Crystal record: LaInGa (P63/mmc)

This crystal was built from LaZnGa (P63/mmc) by replacing Zn by Hg, then replacing Hg by In.

VASP relaxed the cell in PBEsol, with PBE PAW potentials (Ga_d, In_d, La), a 520 eV cutoff, Gaussian smearing of 0.1 eV. That geometry also served for the hybrid HSE06 (our DFT code) and MVS (VASP). A copy was also relaxed with the machine-learned potential PET-OMAD-S.

Computing times, on virtual CPUs of a shared AMD EPYC server
Method | k-points | One run
PBEsol (VASP) | 10×10×5 | not given
MVS (VASP) | 10×10×5 | not given
HSE06 (our DFT code) | 8×8×4 | 40 s on 4 CPUs
MN12-SX (VASP) | 10×10×6 | not given
PET-OMAD-S | n/a | under 1 s on 1 CPU
One run is the wall time to compute the 6-atom cell from scratch, at fixed geometry with those k-points, plus any analysis of its bands, orbitals and charges, which differs between methods. MN12-SX (VASP) takes its exact exchange from every second k-point along each axis.

A machine-learned potential finds that this structure, once disturbed, distorts and gains at least 19 meV per atom. HSE06 tends to make a metal's bands too wide and its moments too large, so a GGA is often nearer to measurement. MVS is the meta-GGA “made very simple”, a forerunner of SCAN. The density of states is a broadened average over interpolated bands, and can be 20% or more from the value at the Fermi level itself.

The crystal is hexagonal (P63/mmc). Its primitive cell in POSCAR format:
LaInGa
1.0
4.7027 0 0
-2.3514 4.0727 0
0 0 7.7678
In Ga La
2 2 2
Direct
0.3333 0.6667 0.25
0.6667 0.3333 0.75
0.3333 0.6667 0.75
0.6667 0.3333 0.25
0 0 0
0 0 0.5

At 0 K, PET-OMAD-S finds it unstable, with imaginary vibration at the zone centre (down to 63i cm⁻¹).

Property | Method and value
Formation energy (eV/atom) | PBEsol gives −0.578, PET-OMAD-S gives −0.521
Volume per atom (Å³) | PBEsol gives 24.80, PET-OMAD-S gives 25.06
Bulk modulus (GPa) | PET-OMAD-S gives 54
Density of states at E_F (states/eV per atom) | PBEsol gives 0.58, HSE06 gives 0.39, MVS gives 0.43

It has no band gap in PBEsol. It has none in HSE06 or MN12-SX either. r2SCAN in the program GPAW has no result, as it relaxes the crystal to another structure. r2SCAN in our DFT code has no result, as it relaxes the crystal to another structure.